Relaxed structures: BiNiF6

In BiNiF6, one Bi atom in 4 was replaced by Ge, As or Pb. All runs used one cell of 32 atoms, in which the atoms and the lattice relaxed.

BiNiF6 (R-3), spin-polarized, relaxed in PBEsol:
{"group": "R-3", "cell": {"a": 5.478, "c": 14.17}, "sites": [["Bi", "3a", 0, 0, 0], ["F", "18f", 0.0326, 0.618, 0.2433], ["Ni", "3b", 0, 0, 0.5]]}

BiNiF6 (R-3), spin-polarized, relaxed in r2SCAN+rVV10:
{"group": "R-3", "cell": {"a": 5.092, "c": 14.441}, "sites": [["Bi", "3a", 0, 0, 0], ["F", "18f", 0.002, 0.3053, 0.4221], ["Ni", "3b", 0, 0, 0.5]]}

BiNiF6 (R-3), spin-polarized, relaxed in HSE06:
{"group": "R-3", "cell": {"a": 5.566, "c": 14.237}, "sites": [["Bi", "3a", 0, 0, 0], ["F", "18f", 0.0131, 0.5958, 0.2471], ["Ni", "3b", 0, 0, 0.5]]}

BiNiF6 (R-3), spin-polarized, relaxed in HSE12s:
{"group": "R-3", "cell": {"a": 5.561, "c": 14.173}, "sites": [["Bi", "3a", 0, 0, 0], ["F", "18f", 0.0112, 0.5908, 0.2476], ["Ni", "3b", 0, 0, 0.5]]}

Ge substituting for Bi in BiNiF6 (R-3), 1 in 4, spin-polarized, relaxed in r2SCAN:
{"group": "R-3", "cell": {"a": 10.266, "c": 14.242}, "sites": [["Bi", "9e", 0, 0.5, 0], ["F", "18f", 0.0034, 0.6829, 0.7715], ["F", "18f", 0.005, 0.8537, 0.5787], ["F", "18f", 0.0287, 0.8714, 0.9267], ["F", "18f", 0.0288, 0.1933, 0.7516], ["Ge", "3a", 0, 0, 0], ["Ni", "3b", 0, 0, 0.5], ["Ni", "9d", 0, 0.5, 0.5]]}

Ge substituting for Bi in BiNiF6 (R-3), 1 in 4, spin-polarized, relaxed in PBEsol:
{"group": "R-3", "cell": {"a": 10.48, "c": 14.077}, "sites": [["Bi", "9e", 0, 0.5, 0], ["F", "18f", 0.0021, 0.1463, 0.422], ["F", "18f", 0.0038, 0.6887, 0.7717], ["F", "18f", 0.0301, 0.2007, 0.7496], ["F", "18f", 0.0325, 0.8757, 0.9254], ["Ge", "3a", 0, 0, 0], ["Ni", "3b", 0, 0, 0.5], ["Ni", "9d", 0, 0.5, 0.5]]}

Ge substituting for Bi in BiNiF6 (R-3), 1 in 4, spin-polarized, relaxed in HSE12s (doubtful: it relaxed to a cell whose proportions differ from the given one's by over 8%):
{"group": "R-3", "cell": {"a": 11.004, "c": 13.799}, "sites": [["Bi", "9e", 0, 0.5, 0], ["F", "18f", 0.0154, 0.2895, 0.2254], ["F", "18f", 0.0249, 0.2269, 0.7362], ["F", "18f", 0.0256, 0.1588, 0.4169], ["F", "18f", 0.0755, 0.9213, 0.9247], ["Ge", "3a", 0, 0, 0], ["Ni", "3b", 0, 0, 0.5], ["Ni", "9d", 0, 0.5, 0.5]]}

As substituting for Bi in BiNiF6 (R-3), 1 in 4, spin-polarized, relaxed in r2SCAN:
{"group": "R-3", "cell": {"a": 10.473, "c": 14.35}, "sites": [["As", "3a", 0, 0, 0], ["Bi", "9e", 0, 0.5, 0], ["F", "18f", 0.0037, 0.1497, 0.4221], ["F", "18f", 0.0089, 0.6875, 0.7639], ["F", "18f", 0.0182, 0.8735, 0.9298], ["F", "18f", 0.0226, 0.1948, 0.7529], ["Ni", "3b", 0, 0, 0.5], ["Ni", "9d", 0, 0.5, 0.5]]}

As substituting for Bi in BiNiF6 (R-3), 1 in 4, spin-polarized, relaxed in PBEsol:
{"group": "R-3", "cell": {"a": 10.798, "c": 14.148}, "sites": [["As", "3a", 0, 0, 0], ["Bi", "9e", 0, 0.5, 0], ["F", "18f", 0.0082, 0.6984, 0.766], ["F", "18f", 0.0145, 0.1494, 0.4225], ["F", "18f", 0.025, 0.2075, 0.7512], ["F", "18f", 0.0267, 0.8816, 0.9282], ["Ni", "3b", 0, 0, 0.5], ["Ni", "9d", 0, 0.5, 0.5]]}

As substituting for Bi in BiNiF6 (R-3), 1 in 4, spin-polarized, relaxed in r2SCAN+rVV10:
{"group": "R-3", "cell": {"a": 10.098, "c": 14.445}, "sites": [["As", "3a", 0, 0, 0], ["Bi", "9e", 0, 0.5, 0], ["F", "18f", 0.0011, 0.6569, 0.4306], ["F", "18f", 0.0106, 0.864, 0.9302], ["F", "18f", 0.0109, 0.8511, 0.5792], ["F", "18f", 0.0227, 0.184, 0.7546], ["Ni", "3b", 0, 0, 0.5], ["Ni", "9d", 0, 0.5, 0.5]]}

As substituting for Bi in BiNiF6 (R-3), 1 in 4, spin-polarized, relaxed in HSE06 (doubtful: it relaxed to a cell whose proportions differ from the given one's by over 8%):
{"group": "R-3", "cell": {"a": 11.322, "c": 14.178}, "sites": [["As", "3a", 0, 0, 0], ["Bi", "9e", 0, 0.5, 0], ["F", "18f", 0.0048, 0.7212, 0.7625], ["F", "18f", 0.0178, 0.2277, 0.75], ["F", "18f", 0.0399, 0.1574, 0.4201], ["F", "18f", 0.0445, 0.9029, 0.9293], ["Ni", "3b", 0, 0, 0.5], ["Ni", "9d", 0, 0.5, 0.5]]}

As substituting for Bi in BiNiF6 (R-3), 1 in 4, spin-polarized, relaxed in HSE12s (doubtful: it relaxed to a cell whose proportions differ from the given one's by over 8%):
{"group": "R-3", "cell": {"a": 11.322, "c": 14.109}, "sites": [["As", "3a", 0, 0, 0], ["Bi", "9e", 0, 0.5, 0], ["F", "18f", 0.0026, 0.7242, 0.763], ["F", "18f", 0.0174, 0.2315, 0.7487], ["F", "18f", 0.0426, 0.1587, 0.4194], ["F", "18f", 0.0526, 0.9107, 0.9296], ["Ni", "3b", 0, 0, 0.5], ["Ni", "9d", 0, 0.5, 0.5]]}

Pb substituting for Bi in BiNiF6 (R-3), 1 in 4, spin-polarized, relaxed in r2SCAN (doubtful):
{"group": "R-3", "cell": {"a": 10.413, "c": 14.347}, "sites": [["Bi", "9e", 0, 0.5, 0], ["F", "18f", 0.0027, 0.1486, 0.4228], ["F", "18f", 0.0071, 0.6514, 0.4276], ["F", "18f", 0.0159, 0.8439, 0.9164], ["F", "18f", 0.0215, 0.192, 0.7559], ["Ni", "3b", 0, 0, 0.5], ["Ni", "9d", 0, 0.5, 0.5], ["Pb", "3a", 0, 0, 0]]}

Pb substituting for Bi in BiNiF6 (R-3), 1 in 4, spin-polarized, relaxed in PBEsol:
{"group": "R-3", "cell": {"a": 10.634, "c": 14.214}, "sites": [["Bi", "9e", 0, 0.5, 0], ["F", "18f", 0.0106, 0.1484, 0.4233], ["F", "18f", 0.0133, 0.6507, 0.4266], ["F", "18f", 0.021, 0.1989, 0.7556], ["F", "18f", 0.0226, 0.8488, 0.9147], ["Ni", "3b", 0, 0, 0.5], ["Ni", "9d", 0, 0.5, 0.5], ["Pb", "3a", 0, 0, 0]]}

Pb substituting for Bi in BiNiF6 (R-3), 1 in 4, spin-polarized, relaxed in r2SCAN+rVV10:
{"group": "R-3", "cell": {"a": 10.108, "c": 14.397}, "sites": [["Bi", "9e", 0, 0.5, 0], ["F", "18f", 0.0023, 0.3492, 0.5714], ["F", "18f", 0.0083, 0.8532, 0.5777], ["F", "18f", 0.0086, 0.8346, 0.9173], ["F", "18f", 0.0231, 0.1831, 0.7566], ["Ni", "3b", 0, 0, 0.5], ["Ni", "9d", 0, 0.5, 0.5], ["Pb", "3a", 0, 0, 0]]}
